Computed properties of CdSn2ZnTe4 (C2/m)

The starting structure is that of CdSnTe2 (R-3m), with 1/2 of the Cd replaced by Zn in one ordered arrangement.

How was it computed?
Structure relaxed by r2SCAN in our DFT code. Relaxed separately: the hybrid HSE06 (our DFT code), PBEsol (our DFT code) and the machine-learned potential PET-MAD-S 1.6.

Computing times, on virtual CPUs of a shared AMD EPYC server
Method | k-points | One run
r2SCAN (our DFT code) | 10×10×6 | 2 min on 2 CPUs
PBEsol (our DFT code) | 10×10×6 | 96 s on 2 CPUs
OFR2 (VASP) | 10×10×6 | not given
r2SCAN+SOC (our DFT code) | 10×10×6 | 2.8 min on 8 CPUs
HSE06 (our DFT code) | 8×8×5 | 2.4 min on 12 CPUs
HSE06 (VASP) | 8×8×6 | not given
PET-MAD-S 1.6 | n/a | under 1 s on 1 CPU
One run is the wall time to compute the 8-atom cell from scratch, at fixed geometry with those k-points, plus any analysis of its bands, orbitals and charges, which differs between methods. HSE06 (VASP) takes its exact exchange from every second k-point along each axis.

HSE06 tends to make a metal's bands too wide and its moments too large, so a GGA is often nearer to measurement. The density of states is a broadened average over interpolated bands, and can be 20% or more from the value at the Fermi level itself.

Where are the atoms?
Monoclinic, C2/m (No. 12), with a = 14.342 Å, b = 4.340 Å, c = 7.537 Å, β = 100.3°
Zn 2d (0, 1/2, 1/2)
Cd 2a (0, 0, 0)
Sn 4i (0.7462, 0, 0.250)
Te 4i (0.1127, 0, 0.382), 4i (0.3825, 0, 0.140)

What does the calculation predict?
Formation energy (eV/atom): r2SCAN gives −0.275, HSE06 gives −0.289, PBEsol gives −0.243, PET-MAD-S 1.6 gives −0.299
Volume per atom (Å³): r2SCAN gives 28.85, HSE06 gives 28.80, PBEsol gives 27.67, PET-MAD-S 1.6 gives 28.83
Bulk modulus (GPa): PET-MAD-S 1.6 gives 44
Density of states at E_F (states/eV per atom): r2SCAN gives 0.24, HSE06 gives 0.16, PBEsol gives 0.31
Highest phonon at Γ (cm⁻¹): r2SCAN gives 130, PBEsol gives 133, PET-MAD-S 1.6 gives 134

It has no band gap in r2SCAN. It has none in HSE06 either.

What is known of its stability?
At 0 K, r2SCAN finds a vibration that is very soft or unstable, though PBEsol finds no imaginary vibration at the zone centre.